Tetragonal PrBiTe2Cl2 from first principles

The starting structure is that of PrTeCl (P4/nmm), with half of the Pr replaced by Bi in one ordered arrangement.

Method
We optimised the atoms and lattice with plane-wave PBE+D3(BJ) in VASP, keeping the symmetry. We then ran the hybrid HSE03 (VASP) on the result. For comparison we relaxed it with the machine-learned potential MACE-MPA-0+D3(BJ).

Computing times, on virtual CPUs of a shared server
Method | k-points | One run
PBE+D3(BJ) (VASP) | 5×5×3 | 2.4 min on 2 CPUs
r2SCAN (VASP) | 5×5×3 | 11 min on 2 CPUs
HSE03 (VASP) | 3×3×2 | 21 min on 2 CPUs
MACE-MPA-0+D3(BJ) | n/a | under 1 s on 1 CPU
One run is the wall time to compute the 6-atom cell from scratch, at fixed geometry with those k-points, plus any analysis of its bands, orbitals and charges, which differs between methods.

A machine-learned potential finds that this structure, once disturbed, distorts and gains at least 18 meV per atom. Spin-orbit coupling is left out of the properties listed below, though the crystal holds Bi and Te. PBE+D3(BJ): Without U the 4f levels lie too near the Fermi level. HSE03: An open 4f shell can settle in one of several states. The spins were started parallel, and another order may lie lower. A review of the runs doubts the band gap from HSE03 (VASP), as the step to a band edge, which was taken from another method's bands, may not hold here.

Properties
Method | Band gap (eV) | Formation energy (eV/atom) | Spin moment per atom (μB) | Volume per atom (Å³)
PBE+D3(BJ) | 0.00 | −1.272 | 0.33 | 27.35
HSE03 | 1.68 | n/a | 0.33 | n/a
MACE-MPA-0+D3(BJ) | n/a | −1.352 | n/a | 27.77

It has no band gap in PBE+D3(BJ).

Stability
At 0 K, MACE-MPA-0+D3(BJ) finds it unstable, with imaginary vibration at the zone centre (down to 31i cm⁻¹).

Structure
The crystal is tetragonal (P4mm). Its primitive cell in fractional coordinates:
a, b, c = 4.464, 4.464, 8.234 Å; α, β, γ = 90°, 90°, 90°
Cl 0 0.5 0.0216
Cl 0.5 0 0.0216
Te 0 0 0.3688
Te 0.5 0.5 0.6343
Pr 0.5 0.5 0.227
Bi 0 0 0.7268

Bi has 5 Te at 2.95 to 3.25 Å.